Relaxed structures: GeSc2SeTe3

Biaxial strain was applied to GeSc2SeTe3 in the (100) plane. Positive strain is tensile. Indices refer to the conventional cell of the ordered crystal (Imm2). On the tetragonal axes of the simpler crystal in which Se and Te aren't told apart, (100) is of the type {100}. The atoms and the rest of the lattice relaxed, so that the only stress is the imposed one.

GeSc2SeTe3 (Imm2), -0.75% biaxial strain in the (100) plane, relaxed in PBEsol (Quantum ESPRESSO):
{"group": "Imm2", "cell": {"a": 5.689, "b": 5.717, "c": 11.384}, "sites": [["Ge", "2a", 0, 0, 0.0001], ["Sc", "2a", 0, 0, 0.5001], ["Sc", "2b", 0, 0.5, 0.7415], ["Se", "2b", 0, 0.5, 0.507], ["Te", "2a", 0, 0, 0.2531], ["Te", "2a", 0, 0, 0.7481], ["Te", "2b", 0, 0.5, 0]]}

GeSc2SeTe3 (Imm2), -1.5% biaxial strain in the (100) plane, relaxed in PBEsol (Quantum ESPRESSO):
{"group": "Imm2", "cell": {"a": 5.646, "b": 5.725, "c": 11.298}, "sites": [["Ge", "2a", 0, 0, 0.9993], ["Sc", "2a", 0, 0, 0.5], ["Sc", "2b", 0, 0.5, 0.7419], ["Se", "2b", 0, 0.5, 0.506], ["Te", "2a", 0, 0, 0.2527], ["Te", "2a", 0, 0, 0.7484], ["Te", "2b", 0, 0.5, 0.0018]]}

GeSc2SeTe3 (Imm2), -2.25% biaxial strain in the (100) plane, relaxed in PBEsol (Quantum ESPRESSO):
{"group": "Imm2", "cell": {"a": 5.603, "b": 5.732, "c": 11.212}, "sites": [["Ge", "2a", 0, 0, 0.9987], ["Sc", "2a", 0, 0, 0.4998], ["Sc", "2b", 0, 0.5, 0.7423], ["Se", "2b", 0, 0.5, 0.5049], ["Te", "2a", 0, 0, 0.2522], ["Te", "2a", 0, 0, 0.7485], ["Te", "2b", 0, 0.5, 0.0036]]}

GeSc2SeTe3 (Imm2), -2.25% biaxial strain in the (100) plane, other dimensions held, relaxed in PBEsol (Quantum ESPRESSO):
{"group": "Imm2", "cell": {"a": 5.603, "b": 5.708, "c": 11.212}, "sites": [["Ge", "2a", 0, 0, 0.9987], ["Sc", "2a", 0, 0, 0.4997], ["Sc", "2b", 0, 0.5, 0.7423], ["Se", "2b", 0, 0.5, 0.5048], ["Te", "2a", 0, 0, 0.2522], ["Te", "2a", 0, 0, 0.7486], ["Te", "2b", 0, 0.5, 0.0037]]}
